Relaxed structures: CeH2P2O6

Sheets with different numbers of (0001) layers were taken from layered CeH2P2O6, stacked as in the bulk. Each sheet stands free in vacuum, and its atoms and in-plane lattice relaxed.

CeH2P2O6 (P-3m1), relaxed in r2SCAN+D3(BJ) (our DFT code) (doubtful):
{"group": "P-3m1", "cell": {"a": 5.745, "c": 5.26}, "sites": [["Ce", "1a", 0, 0, 0], ["H", "2d", "1/3", "2/3", 0.5859], ["O", "6i", 0.1866, 0.3733, 0.2357], ["P", "2d", "1/3", "2/3", 0.3203]]}

CeH2P2O6 (P-3m1), relaxed in rVV10 (our DFT code):
{"group": "P-3m1", "cell": {"a": 5.81, "c": 5.27}, "sites": [["Ce", "1a", 0, 0, 0], ["H", "2d", "1/3", "2/3", 0.5913], ["O", "6i", 0.1864, 0.3729, 0.2383], ["P", "2d", "1/3", "2/3", 0.3241]]}

CeH2P2O6 (P-3m1), relaxed in r2SCAN+D4 (our DFT code):
{"group": "P-3m1", "cell": {"a": 5.744, "c": 5.295}, "sites": [["Ce", "1a", 0, 0, 0], ["H", "2d", "1/3", "2/3", 0.5824], ["O", "6i", 0.1866, 0.3732, 0.2344], ["P", "2d", "1/3", "2/3", 0.3185]]}

CeH2P2O6 (P-3m1), relaxed in HSE06+D3 (VASP):
{"group": "P-3m1", "cell": {"a": 5.698, "c": 5.53}, "sites": [["Ce", "1a", 0, 0, 0], ["H", "2d", "1/3", "2/3", 0.5557], ["O", "6i", 0.186, 0.3721, 0.2237], ["P", "2d", "1/3", "2/3", 0.3037]]}

A sheet of CeH2P2O6 (P-3m1), 1 layer, relaxed in r2SCAN+D3(BJ) (our DFT code):
11
Lattice="5.715 0 0 -2.8575 4.9493 0 0 0 19.2326" pbc="T T F"
H 2.857 1.65 6.511
P 2.857 1.65 7.91
O 1.592 0.919 8.346
O 4.123 0.919 8.346
O 2.857 3.111 8.346
Ce 0 0 9.616
O 0 1.838 10.887
O -1.265 4.03 10.887
O 1.265 4.03 10.887
P 0 3.3 11.323
H 0 3.3 12.722

A sheet of CeH2P2O6 (P-3m1), 1 layer, relaxed in rVV10 (our DFT code):
11
Lattice="5.7745 0 0 -2.8873 5.0009 0 0 0 19.2326" pbc="T T F"
H 2.887 1.667 6.477
P 2.887 1.667 7.885
O 1.606 0.927 8.326
O 4.169 0.927 8.326
O 2.887 3.147 8.326
Ce 0 0 9.616
O 0 1.854 10.906
O -1.281 4.074 10.906
O 1.281 4.074 10.906
P 0 3.334 11.348
H 0 3.334 12.756

A sheet of CeH2P2O6 (P-3m1), 1 layer, relaxed in r2SCAN+D4 (our DFT code):
11
Lattice="5.7155 0 0 -2.8577 4.9498 0 0 0 19.2326" pbc="T T F"
H 2.858 1.65 6.511
P 2.858 1.65 7.911
O 1.592 0.919 8.347
O 4.123 0.919 8.347
O 2.858 3.111 8.347
Ce 0 0 9.616
O 0 1.839 10.886
O -1.265 4.03 10.886
O 1.265 4.03 10.886
P 0 3.3 11.322
H 0 3.3 12.721

A sheet of CeH2P2O6 (P-3m1), 1 layer, relaxed in HSE06+D3 (VASP):
11
Lattice="5.6711 0 0 -2.8356 4.9113 0 0 0 19.2326" pbc="T T F"
H 2.836 1.637 6.52
P 2.836 1.637 7.916
O 1.576 0.91 8.354
O 4.095 0.91 8.354
O 2.836 3.091 8.354
Ce 0 0 9.616
O 0 1.82 10.879
O -1.259 4.001 10.879
O 1.259 4.001 10.879
P 0 3.274 11.316
H 0 3.274 12.712

A sheet of CeH2P2O6 (P-3m1), 2 layers, relaxed in r2SCAN+D3(BJ) (our DFT code) (doubtful):
22
Lattice="5.7272 0 0 -2.8636 4.9599 0 0 0 24.5035" pbc="T T F"
H 2.864 1.653 6.481
P 2.864 1.653 7.88
O 1.598 0.923 8.316
O 4.129 0.923 8.316
O 2.864 3.114 8.316
Ce 0 0 9.579
O 0 1.847 10.832
O -1.264 4.037 10.832
O 1.264 4.037 10.832
P 0 3.307 11.277
H 2.864 1.653 11.83
H 0 3.307 12.674
P 2.864 1.653 13.227
O 1.599 0.923 13.672
O 4.128 0.923 13.672
O 2.864 3.113 13.672
Ce 0 0 14.925
O 0 1.845 16.187
O -1.265 4.037 16.187
O 1.265 4.037 16.187
P 0 3.307 16.624
H 0 3.307 18.023

A sheet of CeH2P2O6 (P-3m1), 2 layers, relaxed in rVV10 (our DFT code):
22
Lattice="5.7895 0 0 -2.8947 5.0138 0 0 0 24.5035" pbc="T T F"
H 2.895 1.671 6.442
P 2.895 1.671 7.85
O 1.613 0.931 8.292
O 4.176 0.931 8.292
O 2.895 3.151 8.292
Ce 0 0 9.573
O 0 1.864 10.844
O -1.28 4.082 10.844
O 1.28 4.082 10.844
P 0 3.343 11.295
H 2.895 1.671 11.8
H 0 3.343 12.703
P 2.895 1.671 13.208
O 1.614 0.932 13.66
O 4.175 0.932 13.66
O 2.895 3.15 13.66
Ce 0 0 14.931
O 0 1.863 16.212
O -1.282 4.082 16.212
O 1.282 4.082 16.212
P 0 3.343 16.653
H 0 3.343 18.061

A sheet of CeH2P2O6 (P-3m1), 2 layers, relaxed in r2SCAN+D4 (our DFT code):
22
Lattice="5.7284 0 0 -2.8642 4.9609 0 0 0 24.5035" pbc="T T F"
H 2.864 1.654 6.482
P 2.864 1.654 7.881
O 1.599 0.923 8.317
O 4.129 0.923 8.317
O 2.864 3.115 8.317
Ce 0 0 9.579
O 0 1.847 10.831
O -1.264 4.037 10.831
O 1.264 4.037 10.831
P 0 3.307 11.276
H 2.864 1.654 11.831
H 0 3.307 12.673
P 2.864 1.654 13.228
O 1.6 0.924 13.672
O 4.128 0.924 13.672
O 2.864 3.114 13.672
Ce 0 0 14.925
O 0 1.846 16.186
O -1.265 4.038 16.186
O 1.265 4.038 16.186
P 0 3.307 16.623
H 0 3.307 18.022

A sheet of CeH2P2O6 (P-3m1), 2 layers, relaxed in HSE06+D3 (VASP):
22
Lattice="5.6788 0 0 -2.8394 4.918 0 0 0 24.5035" pbc="T T F"
H 2.839 1.639 6.352
P 2.839 1.639 7.747
O 1.58 0.912 8.185
O 4.099 0.912 8.185
O 2.839 3.094 8.185
Ce 0 0 9.443
O 0 1.825 10.694
O -1.259 4.005 10.694
O 1.259 4.005 10.694
P 0 3.279 11.136
H 2.839 1.639 11.973
H 0 3.279 12.53
P 2.839 1.639 13.367
O 1.581 0.913 13.81
O 4.098 0.913 13.81
O 2.839 3.093 13.81
Ce 0 0 15.061
O 0 1.824 16.319
O -1.259 4.006 16.319
O 1.259 4.006 16.319
P 0 3.279 16.756
H 0 3.279 18.152

A sheet of CeH2P2O6 (P-3m1), 3 layers, relaxed in r2SCAN+D3(BJ) (our DFT code) (doubtful):
33
Lattice="5.7335 0 0 -2.8667 4.9653 0 0 0 29.7744" pbc="T T F"
H 2.867 1.655 6.482
P 2.867 1.655 7.881
O 1.601 0.924 8.317
O 4.132 0.924 8.317
O 2.867 3.117 8.317
Ce 0 0 9.576
O 0 1.85 10.825
O -1.264 4.04 10.825
O 1.264 4.04 10.825
P 0 3.31 11.27
H 2.867 1.655 11.797
H 0 3.31 12.667
P 2.867 1.655 13.195
O 1.603 0.925 13.64
O 4.13 0.925 13.64
O 2.867 3.114 13.64
Ce 0 0 14.887
O 0 1.851 16.134
O -1.264 4.04 16.134
O 1.264 4.04 16.134
P 0 3.31 16.58
H 2.867 1.655 17.107
H 0 3.31 17.977
P 2.867 1.655 18.504
O 1.602 0.925 18.949
O 4.131 0.925 18.949
O 2.867 3.115 18.949
Ce 0 0 20.198
O 0 1.849 21.457
O -1.266 4.041 21.457
O 1.266 4.041 21.457
P 0 3.31 21.893
H 0 3.31 23.292

A sheet of CeH2P2O6 (P-3m1), 3 layers, relaxed in rVV10 (our DFT code):
33
Lattice="5.7976 0 0 -2.8988 5.0208 0 0 0 29.7744" pbc="T T F"
H 2.899 1.674 6.448
P 2.899 1.674 7.856
O 1.617 0.934 8.297
O 4.181 0.934 8.297
O 2.899 3.154 8.297
Ce 0 0 9.574
O 0 1.869 10.839
O -1.281 4.087 10.839
O 1.281 4.087 10.839
P 0 3.347 11.291
H 2.899 1.674 11.763
H 0 3.347 12.699
P 2.899 1.674 13.171
O 1.619 0.935 13.624
O 4.179 0.935 13.624
O 2.899 3.151 13.624
Ce 0 0 14.887
O 0 1.869 16.151
O -1.28 4.086 16.151
O 1.28 4.086 16.151
P 0 3.347 16.603
H 2.899 1.674 17.076
H 0 3.347 18.011
P 2.899 1.674 18.484
O 1.618 0.934 18.935
O 4.179 0.934 18.935
O 2.899 3.152 18.935
Ce 0 0 20.201
O 0 1.867 21.477
O -1.282 4.087 21.477
O 1.282 4.087 21.477
P 0 3.347 21.918
H 0 3.347 23.326

A sheet of CeH2P2O6 (P-3m1), 3 layers, relaxed in r2SCAN+D4 (our DFT code):
33
Lattice="5.7344 0 0 -2.8672 4.9662 0 0 0 29.7744" pbc="T T F"
H 2.867 1.655 6.479
P 2.867 1.655 7.878
O 1.602 0.925 8.314
O 4.133 0.925 8.314
O 2.867 3.117 8.314
Ce 0 0 9.572
O 0 1.851 10.82
O -1.264 4.041 10.82
O 1.264 4.041 10.82
P 0 3.311 11.264
H 2.867 1.655 11.797
H 0 3.311 12.662
P 2.867 1.655 13.194
O 1.603 0.926 13.64
O 4.131 0.926 13.64
O 2.867 3.115 13.64
Ce 0 0 14.887
O 0 1.851 16.134
O -1.264 4.04 16.134
O 1.264 4.04 16.134
P 0 3.311 16.58
H 2.867 1.655 17.113
H 0 3.311 17.977
P 2.867 1.655 18.51
O 1.603 0.925 18.954
O 4.132 0.925 18.954
O 2.867 3.115 18.954
Ce 0 0 20.203
O 0 1.849 21.46
O -1.266 4.041 21.46
O 1.266 4.041 21.46
P 0 3.311 21.896
H 0 3.311 23.295
